Relaxed structures: SnGeSb4Se4Te4

In a sheet of SnGeSb4Se4Te4, every Sb atom was replaced by Sc or Bi. Each began in the structure of SnGeSb4Se4Te4, and the atoms and the in-plane lattice relaxed within its symmetry.

A sheet of SnGeSb4Se4Te4, relaxed in PBEsol:
14
Lattice="4.1225 0 0 0 7.1622 0 0 0 23.9767" pbc="T T F"
Te 0 0.091 6.729
Te 2.061 3.464 6.655
Ge 2.061 1.199 8.229
Sn 0 4.757 8.253
Se 0 2.366 10.28
Se 2.061 5.973 10.287
Sb 0 0.01 11.789
Sb 2.061 3.566 11.845
Te 2.061 1.189 13.823
Te 0 4.775 13.82
Sb 0 2.416 15.839
Sb 2.061 5.983 15.906
Se 0 0.008 17.33
Se 2.061 3.596 17.32

A sheet of SnGeSc4Se4Te4, relaxed in PBEsol:
14
Lattice="3.9532 0 0 0 6.8361 0 0 0 24.1015" pbc="T T F"
Te 1.977 3.383 6.272
Te 0 0.069 6.359
Ge 1.977 1.193 7.876
Sn 0 4.54 8.023
Se 0 2.278 10.826
Se 1.977 5.687 10.825
Sc 1.977 3.408 12.117
Sc 0 6.834 12.106
Te 1.977 1.129 14.05
Te 0 4.553 14.051
Sc 0 2.271 16.005
Sc 1.977 5.689 16.01
Se 1.977 3.408 17.256
Se 0 6.828 17.257

A sheet of SnGeBi4Se4Te4, relaxed in PBEsol:
14
Lattice="4.2044 0 0 0 7.2913 0 0 0 24.8363" pbc="T T F"
Te 2.102 3.528 7.048
Te 0 0.114 7.128
Ge 2.102 1.234 8.596
Sn 0 4.851 8.607
Se 0 2.414 10.636
Se 2.102 6.078 10.65
Bi 0 0.002 12.198
Bi 2.102 3.636 12.198
Te 2.102 1.215 14.28
Te 0 4.853 14.273
Bi 0 2.44 16.393
Bi 2.102 6.083 16.406
Se 0 0.003 17.891
Se 2.102 3.652 17.891
